Computed properties of Hf2PS2Cl (Pm)

The starting structure is that of HfSSe (P3m1), with Se replaced by equal parts of P and Cl in one ordered arrangement.

We optimised the atoms and lattice with plane-wave PBE+D3(BJ) in GPAW, keeping the symmetry. We then ran the hybrid HSE06@PBE (GPAW) and GLLB-SC (GPAW) on the result. For comparison we relaxed it with the machine-learned potential SevenNet-l3i5+D3(BJ).

Computing times, on virtual CPUs of a shared server
Method | k-points | One run
PBE+D3(BJ) (GPAW) | 4×7×4 | 70 s on 2 CPUs
GLLB-SC (GPAW) | 4×7×4 | 71 s on 2 CPUs
r2SCAN (VASP) | 4×7×4 | not given
HSE06@PBE (GPAW) | 2×4×2 | 47 s on 2 CPUs
SevenNet-l3i5+D3(BJ) | n/a | under 1 s on 1 CPU
One run is the wall time to compute the 6-atom cell from scratch, at fixed geometry with those k-points, plus any analysis of its bands, orbitals and charges, which differs between methods.

The formation energy's elemental references include orthorhombic P and the S8 molecule.

Band gap (eV): PBE+D3(BJ) gives 0.20, HSE06@PBE gives 0.92, GLLB-SC gives 0.81
Formation energy (eV/atom): PBE+D3(BJ) gives −1.392, SevenNet-l3i5+D3(BJ) gives −1.425
Volume per atom (Å³): PBE+D3(BJ) gives 21.93, SevenNet-l3i5+D3(BJ) gives 22.04
Bulk modulus (GPa): SevenNet-l3i5+D3(BJ) gives 37
Shear modulus (GPa): SevenNet-l3i5+D3(BJ) gives 20
Highest TO phonon at Γ (cm⁻¹): SevenNet-l3i5+D3(BJ) gives 343

At 0 K, PBE+D3(BJ) in the program VASP finds no imaginary vibration at the zone centre.

{"space_group": "Pm (No. 6)", "abc_angstrom": [5.742, 3.631, 6.31], "angles": [90, 90.5, 90], "sites": [["P", "1b", 0.7425, 0.5, 0.3231], ["S", "1a", 0.2632, 0, 0.1653], ["S", "1b", 0.2413, 0.5, 0.6752], ["Cl", "1a", 0.7417, 0, 0.833], ["Hf", "1b", 0.0122, 0.5, 0.0183], ["Hf", "1a", 0.9991, 0, 0.4851]]}